Relaxed structures: Cu2InAlO4

In Cu2InAlO4, one In atom in 4 was replaced by Cd or Hg. All runs used one cell of 32 atoms, in which the atoms and the lattice relaxed.

Cd substituting for In in Cu2InAlO4 (R-3m), 1 in 4, relaxed in PBEsol (VASP):
{"group": "R-3m", "cell": {"a": 6.128, "c": 34.712}, "sites": [["Al", "3b", 0, 0, 0.5], ["Al", "9d", 0, 0.5, 0.5], ["Cd", "3a", 0, 0, 0], ["Cu", "6c", 0, 0, 0.246], ["Cu", "18h", 0.0219, 0.511, 0.2459], ["In", "9e", 0, 0.5, 0], ["O", "6c", 0, 0, 0.1927], ["O", "6c", 0, 0, 0.2984], ["O", "18h", 0.0004, 0.5002, 0.1927], ["O", "18h", 0.0126, 0.5063, 0.2978]]}

Hg substituting for In in Cu2InAlO4 (R-3m), 1 in 4, spin-polarized, relaxed in PBEsol (VASP):
{"group": "R-3m", "cell": {"a": 6.141, "c": 34.84}, "sites": [["Al", "3b", 0, 0, 0.5], ["Al", "9d", 0, 0.5, 0.5], ["Cu", "6c", 0, 0, 0.2461], ["Cu", "18h", 0.0266, 0.5133, 0.2453], ["Hg", "3a", 0, 0, 0], ["In", "9e", 0, 0.5, 0], ["O", "6c", 0, 0, 0.1929], ["O", "6c", 0, 0, 0.2987], ["O", "18h", 0.0001, 0.5, 0.8075], ["O", "18h", 0.0199, 0.51, 0.2971]]}
